Orthorhombic TaW3Mo2 from first principles

This crystal was built from W2Mo (Fmmm; itself made from W by substitution) by replacing 25% of the W by Ta in an ordered pattern.

Structure relaxed by r2SCAN in the program VASP. Also run on that structure: PBE (Quantum ESPRESSO). Relaxed separately: PBEsol (GPAW) and the machine-learned potential SevenNet-0.

Computing times, on virtual CPUs of a shared server
Method | k-points | One run
r2SCAN (VASP) | 11×8×8 | not given
r2SCAN (GPAW) | 11×8×8 | 4.8 min on 8 CPUs
PBEsol (GPAW) | 11×8×8 | 3.1 min on 4 CPUs
PBE (Quantum ESPRESSO) | 11×8×8 | not given
SevenNet-0 | n/a | under 1 s on 1 CPU
One run is the wall time to compute the 6-atom cell from scratch, at fixed geometry with those k-points, plus any analysis of its bands, orbitals and charges, which differs between methods.

The density of states is a broadened average over interpolated bands, and can be 20% or more from the value at the Fermi level itself.

data_TaW3Mo2
_symmetry_space_group_name_H-M 'Amm2'
_symmetry_Int_Tables_number 38
_cell_length_a 3.186
_cell_length_b 4.515
_cell_length_c 13.492
_cell_angle_alpha 90
_cell_angle_beta 90
_cell_angle_gamma 90
loop_
_atom_site_label
_atom_site_fract_x
_atom_site_fract_y
_atom_site_fract_z
Mo1 0 0 0.9997
Mo2 0.5 0 0.4978
Ta1 0 0 0.6663
W1 0.5 0 0.1666
W2 0.5 0 0.8359
W3 0 0 0.3337

Formation energy (eV/atom): r2SCAN gives −0.069, PBEsol gives −0.067, SevenNet-0 gives −0.145
Volume per atom (Å³): r2SCAN gives 16.17, PBEsol gives 15.85, SevenNet-0 gives 16.42
Bulk modulus (GPa): SevenNet-0 gives 276
Density of states within 0.4 eV of E_F (states/eV per atom): r2SCAN gives 0.42, PBEsol gives 0.46, PBE gives 0.46

It has no band gap in r2SCAN, and the states at the Fermi level are mainly W d and Mo d.

At 0 K, SevenNet-0 finds no imaginary vibration in a supercell of 48 atoms. Its r2SCAN energy of mixing from W2Mo and Ta2Mo in the Fmmm structure is −50 meV/atom.